Relaxed structures: Cd3STe2

One point defect at a time was put into Cd3STe2: S vacancy; Te vacancy; Li interstitial. The perfect cell has 30 atoms. Its lattice was held, and the atoms relaxed.

A neutral S vacancy in Cd3STe2 (Imm2), 30-atom cell, relaxed in r2SCAN:
29
Lattice="6.7184 6.7307 3.1465 6.7184 -6.7307 3.1465 8.9578 0 -6.293" pbc="T T T"
Te 11.183 -2.309 -4.682
Te 11.183 2.309 -4.682
Cd 11.953 0 -3.363
Cd 15.807 0 -2.974
Cd 7.031 0 -2.459
S 4.463 0 -1.589
S 13.635 0 -1.526
S 17.959 0 -1.538
Te 13.47 -4.642 -1.388
Te 13.47 4.642 -1.388
Cd 8.713 -1.564 -0.358
Cd 8.713 1.564 -0.358
Cd 4.399 -2.163 -0.222
Cd 4.399 2.163 -0.222
Cd 13.429 -2.118 -0.065
Cd 13.429 2.118 -0.065
Cd 17.902 -2.003 0.073
Cd 17.902 2.003 0.073
Te 11.011 -2.124 1.416
Te 11.011 2.124 1.416
Te 6.648 -2.234 1.552
Te 6.648 2.234 1.552
Te 15.622 -2.356 1.695
Te 15.622 2.356 1.695
Cd 6.653 -4.673 3.057
Cd 6.653 4.673 3.057
Cd 11.205 0 3.303
Cd 15.674 0 3.338
S 13.414 0 4.687

A neutral S vacancy in Cd3STe2 (Imm2), 30-atom cell, relaxed in PBEsol:
29
Lattice="6.6498 6.6605 3.117 6.6498 -6.6605 3.117 8.8664 0 -6.2339" pbc="T T T"
Te 11.07 -2.294 -4.638
Te 11.07 2.294 -4.638
Cd 11.824 0 -3.326
Cd 15.64 0 -2.953
Cd 6.966 0 -2.429
S 4.423 0 -1.582
S 13.499 0 -1.506
S 17.773 0 -1.527
Te 13.335 -4.6 -1.368
Te 13.335 4.6 -1.368
Cd 8.624 -1.534 -0.362
Cd 8.624 1.534 -0.362
Cd 4.354 -2.137 -0.219
Cd 4.354 2.137 -0.219
Cd 13.292 -2.097 -0.061
Cd 13.292 2.097 -0.061
Cd 17.718 -1.978 0.075
Cd 17.718 1.978 0.075
Te 10.889 -2.104 1.396
Te 10.889 2.104 1.396
Te 6.585 -2.215 1.531
Te 6.585 2.215 1.531
Te 15.463 -2.346 1.688
Te 15.463 2.346 1.688
Cd 6.587 -4.626 3.03
Cd 6.587 4.626 3.03
Cd 11.088 0 3.269
Cd 15.514 0 3.304
S 13.277 0 4.638

A neutral Te vacancy in Cd3STe2 (Imm2), 30-atom cell, relaxed in r2SCAN:
29
Lattice="6.7184 6.7307 3.1465 6.7184 -6.7307 3.1465 8.9578 0 -6.293" pbc="T T T"
Te 11.536 -2.187 -4.869
Te 11.231 2.223 -4.695
Cd 15.675 -5.135 -2.978
Cd 11.132 -0.112 -2.989
Cd 6.727 0.01 -2.968
Cd 15.63 0.355 -2.701
Te 13.39 -4.469 -1.584
S 8.947 -0.056 -1.62
S 4.534 -0.032 -1.604
S 13.39 -0.02 -1.598
S 17.886 0.014 -1.604
Te 13.528 4.505 -1.62
Cd 4.435 2.112 -0.255
Cd 17.871 2.189 -0.177
Cd 17.892 -2.042 -0.058
Cd 9.066 2.004 -0.146
Cd 13.415 2.062 -0.062
Cd 13.274 -2.051 -0.02
Cd 8.135 -2.022 0.048
Cd 5.332 -1.985 0.089
Te 10.843 -2.19 1.459
Te 6.716 2.165 1.483
Te 15.603 -2.234 1.59
Te 11.214 2.307 1.649
Te 15.677 2.291 1.6
Cd 6.907 4.582 3.003
Cd 11.179 -0.022 3.245
Cd 15.781 0.025 3.307
S 13.453 -0.069 4.613

A neutral Te vacancy in Cd3STe2 (Imm2), 30-atom cell, relaxed in PBEsol:
29
Lattice="6.6498 6.6605 3.117 6.6498 -6.6605 3.117 8.8664 0 -6.2339" pbc="T T T"
Te 11.431 -2.171 -4.83
Te 11.125 2.198 -4.643
Cd 11.023 -0.115 -2.963
Cd 15.515 -5.087 -2.941
Cd 6.659 0.005 -2.936
Cd 15.467 0.352 -2.689
Te 13.241 -4.429 -1.564
S 8.859 -0.06 -1.601
S 4.485 -0.037 -1.584
S 13.251 -0.022 -1.583
S 17.705 0.009 -1.594
Te 13.392 4.452 -1.6
Cd 4.39 2.093 -0.254
Cd 17.684 2.158 -0.183
Cd 17.71 -2.021 -0.056
Cd 8.975 1.984 -0.143
Cd 13.28 2.035 -0.06
Cd 8.058 -1.996 0.045
Cd 13.138 -2.035 -0.023
Cd 5.274 -1.959 0.09
Te 10.72 -2.168 1.434
Te 6.648 2.158 1.462
Te 15.442 -2.211 1.578
Te 11.1 2.298 1.642
Te 15.519 2.281 1.593
Cd 6.838 4.543 2.979
Cd 11.063 -0.022 3.21
Cd 15.617 0.03 3.277
S 13.314 -0.067 4.564

A neutral Li interstitial in Cd3STe2 (Imm2), 30-atom cell, relaxed in r2SCAN:
31
Lattice="6.7184 6.7307 3.1465 6.7184 -6.7307 3.1465 8.9578 0 -6.293" pbc="T T T"
Te 11.207 -2.146 -4.662
Te 11.201 2.306 -4.648
Cd 11.148 0.035 -2.859
Cd 6.724 0.076 -2.871
Cd 15.564 0.126 -2.85
S 17.914 -0.036 -1.607
S 4.503 0.085 -1.554
Te 13.406 -4.475 -1.535
S 8.938 0.074 -1.547
S 13.36 0.083 -1.542
Te 13.475 4.592 -1.482
Cd 4.436 -1.992 -0.116
Cd 8.963 -2.037 -0.138
Cd 13.478 -2.021 -0.14
Cd 4.511 2.133 -0.065
Cd 13.435 2.145 -0.052
Cd 17.915 2.106 -0.138
Cd 8.958 2.121 -0.048
Cd 17.905 -1.996 0.089
Te 6.708 -2.131 1.624
Te 11.211 -2.127 1.626
Te 15.703 2.245 1.603
Te 6.72 2.293 1.648
Te 11.2 2.287 1.643
Te 15.621 -2.153 1.673
Cd 6.695 -4.596 3.091
Cd 6.728 4.736 3.077
Li 8.959 -2.015 3.258
Cd 15.715 0.079 3.424
Cd 11.309 0.124 3.45
S 13.506 0.08 4.762

A neutral Li interstitial in Cd3STe2 (Imm2), 30-atom cell, relaxed in PBEsol:
31
Lattice="6.6498 6.6605 3.117 6.6498 -6.6605 3.117 8.8664 0 -6.2339" pbc="T T T"
Te 11.089 -2.127 -4.618
Te 11.085 2.269 -4.594
Cd 11.04 0.023 -2.823
Cd 6.655 0.072 -2.841
Cd 15.421 0.118 -2.838
S 17.731 -0.022 -1.587
Te 13.274 -4.429 -1.517
S 4.451 0.09 -1.544
S 8.847 0.069 -1.531
S 13.24 0.085 -1.533
Te 13.333 4.543 -1.469
Cd 4.379 -1.967 -0.124
Cd 8.872 -2.009 -0.114
Cd 13.354 -1.997 -0.145
Cd 4.457 2.115 -0.06
Cd 13.301 2.123 -0.051
Cd 17.732 2.089 -0.123
Cd 8.866 2.097 -0.048
Cd 17.722 -1.978 0.073
Te 6.625 -2.114 1.602
Te 11.113 -2.107 1.605
Te 15.541 2.232 1.596
Te 6.651 2.274 1.631
Te 11.086 2.262 1.626
Te 15.466 -2.132 1.659
Cd 6.654 4.692 3.05
Cd 6.633 -4.546 3.063
Li 8.868 -2.002 3.228
Cd 11.182 0.115 3.411
Cd 15.547 0.081 3.389
S 13.359 0.081 4.713
